Relaxed structures: S

One point defect at a time was put into pure S: S vacancy (site 1 of 4); S vacancy (site 2 of 4). The perfect cell has 32 atoms. Its lattice was held, and the atoms relaxed.

S (P212121), relaxed in r2SCAN+D3(BJ) (VASP):
{"group": "P2_12_12_1", "cell": {"a": 6.812, "b": 7.034, "c": 8.206}, "sites": [["S", "4a", 0.0179, 0.9643, 0.8584], ["S", "4a", 0.095, 0.7598, 0.3378], ["S", "4a", 0.1724, 0.514, 0.447], ["S", "4a", 0.2065, 0.0011, 0.4497]]}

S (P212121), relaxed in rev-vdW-DF2 (VASP):
{"group": "P2_12_12_1", "cell": {"a": 6.643, "b": 7.055, "c": 8.158}, "sites": [["S", "4a", 0.0224, 0.9516, 0.8588], ["S", "4a", 0.0888, 0.7528, 0.3343], ["S", "4a", 0.1793, 0.5087, 0.4435], ["S", "4a", 0.1965, 0.9998, 0.4528]]}

A neutral S vacancy (site 1 of 4) in S (P212121), 32-atom cell, relaxed in r2SCAN+D3(BJ) (VASP):
31
Lattice="-7.0335 6.8115 0 7.0335 6.8115 0 0 -6.8115 -8.2062" pbc="T T T"
S 6.713 0.846 -7.352
S 0.01 1.084 -7.38
S 1.918 5.336 -7.259
S 1.86 -1.588 -7.211
S -5.426 0.427 -6.667
S 1.711 0.322 -6.483
S -1.7 0.536 -6.46
S 5.358 3.362 -5.871
S 5.527 1.317 -5.759
S -1.846 3.72 -5.703
S 1.619 -2.869 -5.614
S 1.581 4.058 -5.634
S -2.06 1.864 -4.889
S -0.188 4.564 -4.792
S -0.195 -2.585 -4.733
S -3.686 5.8 -3.387
S 3.449 5.737 -3.312
S 1.484 1.657 -3.184
S 1.483 8.351 -3.1
S 1.635 -0.262 -2.497
S -1.976 6.374 -2.492
S 5.157 6.248 -2.378
S 1.734 6.457 -2.39
S -1.793 3.226 -1.643
S -1.84 9.866 -1.585
S 1.774 2.866 -1.524
S 1.831 9.632 -1.498
S -1.605 5.106 -0.879
S 5.483 4.915 -0.803
S 3.625 9.198 -0.669
S -3.524 9.133 -0.637

A neutral S vacancy (site 1 of 4) in S (P212121), 32-atom cell, relaxed in rev-vdW-DF2 (VASP):
31
Lattice="-7.0549 6.6433 0 7.0549 6.6433 0 0 -6.6433 -8.1583" pbc="T T T"
S -0.029 1.104 -7.366
S 6.692 0.79 -7.295
S 1.975 -1.51 -7.181
S 2.055 5.232 -7.18
S -5.453 0.453 -6.535
S -1.736 0.475 -6.472
S 1.722 0.385 -6.419
S 5.363 3.393 -5.868
S 5.479 1.32 -5.725
S -1.803 3.696 -5.704
S 1.65 -2.841 -5.576
S 1.664 3.862 -5.568
S -2.187 1.856 -4.894
S -0.157 -2.429 -4.703
S -0.089 4.448 -4.717
S -3.667 5.598 -3.406
S 3.488 5.577 -3.315
S 1.347 1.549 -3.144
S 1.399 8.148 -3.079
S -1.956 6.261 -2.55
S 1.642 -0.356 -2.436
S 5.198 6.142 -2.381
S 1.736 6.26 -2.347
S -1.813 3.092 -1.663
S -1.87 9.55 -1.627
S 1.723 2.815 -1.48
S 1.787 9.47 -1.46
S -1.508 4.97 -0.908
S 5.559 4.749 -0.803
S -3.59 8.847 -0.625
S 3.577 8.959 -0.633

A neutral S vacancy (site 2 of 4) in S (P212121), 32-atom cell, relaxed in r2SCAN+D3(BJ) (VASP):
31
Lattice="-7.0335 6.8115 0 7.0335 6.8115 0 0 -6.8115 -8.2062" pbc="T T T"
S 0.138 0.842 -7.551
S 0.13 -5.634 -7.489
S 2.003 5.288 -7.392
S -1.675 0.555 -6.669
S -5.245 0.333 -6.579
S 5.396 0.673 -6.645
S 1.453 -2.067 -6.523
S 1.62 -0.022 -6.412
S -1.768 3.744 -5.797
S 1.643 3.961 -5.819
S -1.66 -2.957 -5.612
S -1.915 1.833 -5.07
S 5.064 1.953 -5.019
S 0.268 -2.536 -4.929
S -0.067 4.509 -4.9
S 3.47 5.745 -3.437
S -3.682 5.812 -3.405
S 1.498 8.342 -3.274
S 1.549 1.721 -3.195
S -1.887 6.247 -2.578
S 5.204 6.289 -2.548
S 1.785 6.481 -2.492
S 1.737 -0.158 -2.431
S -1.788 3.072 -1.685
S 1.823 9.674 -1.697
S 1.921 2.989 -1.581
S -1.691 9.974 -1.573
S -1.537 4.966 -0.975
S 5.492 5.081 -0.886
S 3.531 9.163 -0.763
S -3.404 9.223 -0.686

A neutral S vacancy (site 2 of 4) in S (P212121), 32-atom cell, relaxed in rev-vdW-DF2 (VASP):
31
Lattice="-7.0549 6.6433 0 7.0549 6.6433 0 0 -6.6433 -8.1583" pbc="T T T"
S 0.037 -5.493 -7.487
S 0.105 0.905 -7.51
S 2.133 5.201 -7.316
S -1.704 0.502 -6.636
S 5.337 0.562 -6.641
S 1.513 -1.991 -6.474
S -5.304 0.395 -6.501
S 1.637 0.081 -6.343
S -1.772 3.727 -5.79
S -1.668 -2.85 -5.669
S 1.685 3.816 -5.741
S -2.025 1.832 -5.03
S 4.939 1.925 -5.027
S 0.29 -2.504 -4.903
S -0.021 4.444 -4.844
S 3.533 5.55 -3.423
S -3.623 5.654 -3.419
S 1.436 8.095 -3.247
S 1.454 1.661 -3.149
S -1.837 6.168 -2.589
S 5.274 6.16 -2.566
S 1.763 -0.216 -2.393
S 1.812 6.253 -2.423
S -1.792 2.956 -1.704
S 1.8 9.49 -1.671
S -1.698 9.63 -1.615
S 1.899 2.956 -1.508
S -1.448 4.842 -0.972
S 5.648 4.891 -0.904
S 3.508 8.922 -0.736
S -3.446 8.939 -0.648
